Relaxed structures: LiAlS2

In LiAlS2, every S atom was replaced by Se or Te. Each began in the structure of LiAlS2, and the atoms and the lattice relaxed within its symmetry.

LiAlS2 (P-3m1), relaxed in PBEsol (VASP):
{"group": "P-3m1", "cell": {"a": 3.463, "c": 6.003}, "sites": [["Al", "1b", 0, 0, 0.5], ["Li", "1a", 0, 0, 0], ["S", "2d", "1/3", "2/3", 0.2745]]}

LiAlS2 (P-3m1), relaxed in AM05 (ABINIT):
{"group": "P-3m1", "cell": {"a": 3.471, "c": 6.042}, "sites": [["Al", "1b", 0, 0, 0.5], ["Li", "1a", 0, 0, 0], ["S", "2d", "1/3", "2/3", 0.2763]]}

LiAlS2 (P-3m1), relaxed in SCAN+rVV10 (VASP):
{"group": "P-3m1", "cell": {"a": 3.468, "c": 5.991}, "sites": [["Al", "1b", 0, 0, 0.5], ["Li", "1a", 0, 0, 0], ["S", "2d", "1/3", "2/3", 0.2752]]}

LiAlSe2 (P-3m1), relaxed in PBEsol (VASP):
{"group": "P-3m1", "cell": {"a": 3.67, "c": 6.299}, "sites": [["Al", "1b", 0, 0, 0.5], ["Li", "1a", 0, 0, 0], ["Se", "2d", "1/3", "2/3", 0.2716]]}

LiAlSe2 (P-3m1), relaxed in AM05 (ABINIT):
{"group": "P-3m1", "cell": {"a": 3.674, "c": 6.33}, "sites": [["Al", "1b", 0, 0, 0.5], ["Li", "1a", 0, 0, 0], ["Se", "2d", "1/3", "2/3", 0.2733]]}

LiAlSe2 (P-3m1), relaxed in SCAN+rVV10 (VASP):
{"group": "P-3m1", "cell": {"a": 3.671, "c": 6.295}, "sites": [["Al", "1b", 0, 0, 0.5], ["Li", "1a", 0, 0, 0], ["Se", "2d", "1/3", "2/3", 0.2723]]}

LiAlTe2 (P-3m1), relaxed in PBEsol (VASP):
{"group": "P-3m1", "cell": {"a": 4.009, "c": 6.768}, "sites": [["Al", "1b", 0, 0, 0.5], ["Li", "1a", 0, 0, 0], ["Te", "2d", "1/3", "2/3", 0.2677]]}

LiAlTe2 (P-3m1), relaxed in AM05 (ABINIT):
{"group": "P-3m1", "cell": {"a": 4.015, "c": 6.8}, "sites": [["Al", "1b", 0, 0, 0.5], ["Li", "1a", 0, 0, 0], ["Te", "2d", "1/3", "2/3", 0.2698]]}

LiAlTe2 (P-3m1), relaxed in SCAN+rVV10 (VASP):
{"group": "P-3m1", "cell": {"a": 4.029, "c": 6.81}, "sites": [["Al", "1b", 0, 0, 0.5], ["Li", "1a", 0, 0, 0], ["Te", "2d", "1/3", "2/3", 0.2705]]}

LiAlSe2 (P-3m1), held on the lattice of LiAlS2, relaxed in r2SCAN (VASP):
{"group": "P-3m1", "cell": {"a": 3.478, "c": 6.028}, "sites": [["Al", "1b", 0, 0, 0.5], ["Li", "1a", 0, 0, 0], ["Se", "2d", "1/3", "2/3", 0.2608]]}

LiAlSe2 (P-3m1), held on the lattice of LiAlS2, relaxed in PBEsol (VASP):
{"group": "P-3m1", "cell": {"a": 3.463, "c": 6.003}, "sites": [["Al", "1b", 0, 0, 0.5], ["Li", "1a", 0, 0, 0], ["Se", "2d", "1/3", "2/3", 0.2581]]}

LiAlSe2 (P-3m1), held on the lattice of LiAlS2, relaxed in AM05 (ABINIT):
{"group": "P-3m1", "cell": {"a": 3.471, "c": 6.042}, "sites": [["Al", "1b", 0, 0, 0.5], ["Li", "1a", 0, 0, 0], ["Se", "2d", "1/3", "2/3", 0.2598]]}

LiAlSe2 (P-3m1), held on the lattice of LiAlS2, relaxed in SCAN+rVV10 (VASP):
{"group": "P-3m1", "cell": {"a": 3.468, "c": 5.991}, "sites": [["Al", "1b", 0, 0, 0.5], ["Li", "1a", 0, 0, 0], ["Se", "2d", "1/3", "2/3", 0.2597]]}
